Relaxed structures: W3Mo2Si10

A uniaxial stress strained W3Mo2Si10 along [100]. Positive strain is tensile. Indices refer to the conventional cell of the ordered crystal (Fmmm). On the tetragonal axes of the simpler crystal in which Mo and W aren't told apart, [100] is of the type <110>. The atoms and the rest of the lattice relaxed, so that the only stress is the imposed one.

W3Mo2Si10 (Fmmm), relaxed in PBEsol (VASP):
{"group": "Fmmm", "cell": {"a": 4.525, "b": 7.82, "c": 22.624}, "sites": [["Mo", "8i", 0, 0, 0.2998], ["Si", "8h", 0, 0.1655, 0], ["Si", "16m", 0, 0.165, 0.2002], ["Si", "16m", 0, 0.1653, 0.3997], ["W", "4b", 0, 0, 0.5], ["W", "8i", 0, 0, 0.1002]]}

W3Mo2Si10 (Fmmm), +1.5% uniaxial strain along [100], relaxed in PBEsol (VASP):
{"group": "Fmmm", "cell": {"a": 4.593, "b": 7.802, "c": 22.588}, "sites": [["Mo", "8i", 0, 0, 0.2998], ["Si", "8h", 0, 0.1654, 0], ["Si", "16m", 0, 0.1649, 0.2002], ["Si", "16m", 0, 0.1651, 0.3997], ["W", "4b", 0, 0, 0.5], ["W", "8i", 0, 0, 0.1002]]}

W3Mo2Si10 (Fmmm), +3% uniaxial strain along [100], relaxed in PBEsol (VASP):
{"group": "Fmmm", "cell": {"a": 4.661, "b": 7.787, "c": 22.553}, "sites": [["Mo", "8i", 0, 0, 0.2998], ["Si", "8h", 0, 0.1653, 0], ["Si", "16m", 0, 0.1649, 0.2002], ["Si", "16m", 0, 0.165, 0.3997], ["W", "4b", 0, 0, 0.5], ["W", "8i", 0, 0, 0.1002]]}

W3Mo2Si10 (Fmmm), +4.5% uniaxial strain along [100], relaxed in PBEsol (VASP):
{"group": "Fmmm", "cell": {"a": 4.729, "b": 7.774, "c": 22.517}, "sites": [["Mo", "8i", 0, 0, 0.2998], ["Si", "8h", 0, 0.1652, 0], ["Si", "16m", 0, 0.1649, 0.2002], ["Si", "16m", 0, 0.1649, 0.3997], ["W", "4b", 0, 0, 0.5], ["W", "8i", 0, 0, 0.1002]]}

W3Mo2Si10 (Fmmm), +4.5% uniaxial strain along [100], other dimensions held, relaxed in PBEsol (VASP):
{"group": "Fmmm", "cell": {"a": 4.729, "b": 7.82, "c": 22.624}, "sites": [["Mo", "8i", 0, 0, 0.2998], ["Si", "8h", 0, 0.165, 0], ["Si", "16m", 0, 0.1646, 0.2002], ["Si", "16m", 0, 0.1648, 0.3997], ["W", "4b", 0, 0, 0.5], ["W", "8i", 0, 0, 0.1002]]}
